Relaxed structures: VPd3

The amount of Mo in VPd3 was varied, by putting it in place of one V atom in cells of 36 and 16 atoms. In each cell the atoms and the lattice relaxed.

VPd3 (Pm-3m), spin-polarized, relaxed in LDA (GPAW):
{"group": "Pm-3m", "cell": {"a": 3.803}, "sites": [["Pd", "3c", 0, 0.5, 0.5], ["V", "1a", 0, 0, 0]]}

VPd3 (Pm-3m), spin-polarized, relaxed in mBEEF (VASP):
{"group": "Pm-3m", "cell": {"a": 3.857}, "sites": [["Pd", "3c", 0, 0.5, 0.5], ["V", "1a", 0, 0, 0]]}

VPd3 (Pm-3m), spin-polarized, relaxed in HSE06 (our DFT code) (doubtful):
{"group": "Pm-3m", "cell": {"a": 3.911}, "sites": [["Pd", "3c", 0, 0.5, 0.5], ["V", "1a", 0, 0, 0]]}

Mo substituting for V in VPd3 (Pm-3m), 11.1% Mo, spin-polarized, relaxed in PBEsol (our DFT code):
{"group": "R-3", "cell": {"a": 9.418, "c": 19.976}, "sites": [["Mo", "3a", 0, 0, 0], ["Pd", "9e", 0, 0.5, 0], ["Pd", "18f", 0, 0.1667, 0.7778], ["Pd", "18f", 0, 0.8334, 0.5555], ["Pd", "18f", 0, 0.1667, 0.1111], ["Pd", "18f", 0.0001, 0.5, 0.6666], ["V", "6c", 0, 0, 0.3332], ["V", "18f", 0.0004, 0.6678, 0.4443]]}

Mo substituting for V in VPd3 (Pm-3m), 25% Mo, spin-polarized, relaxed in PBEsol (our DFT code):
{"group": "Im-3m", "cell": {"a": 7.705}, "sites": [["Mo", "2a", 0, 0, 0], ["Pd", "24h", 0, 0.2498, 0.2498], ["V", "6b", 0, 0, 0.5]]}

Mo substituting for V in VPd3 (Pm-3m), 25% Mo, spin-polarized, relaxed in LDA (GPAW):
{"group": "Im-3m", "cell": {"a": 7.636}, "sites": [["Mo", "2a", 0, 0, 0], ["Pd", "24h", 0, 0.25, 0.25], ["V", "6b", 0, 0, 0.5]]}

Mo substituting for V in VPd3 (Pm-3m), 25% Mo, spin-polarized, relaxed in mBEEF (VASP):
{"group": "Im-3m", "cell": {"a": 7.744}, "sites": [["Mo", "2a", 0, 0, 0], ["Pd", "24h", 0, 0.248, 0.248], ["V", "6b", 0, 0, 0.5]]}

Mo substituting for V in VPd3 (Pm-3m), 25% Mo, spin-polarized, relaxed in HSE06 (our DFT code):
{"group": "Im-3m", "cell": {"a": 7.788}, "sites": [["Mo", "2a", 0, 0, 0], ["Pd", "24h", 0, 0.2471, 0.2471], ["V", "6b", 0, 0, 0.5]]}
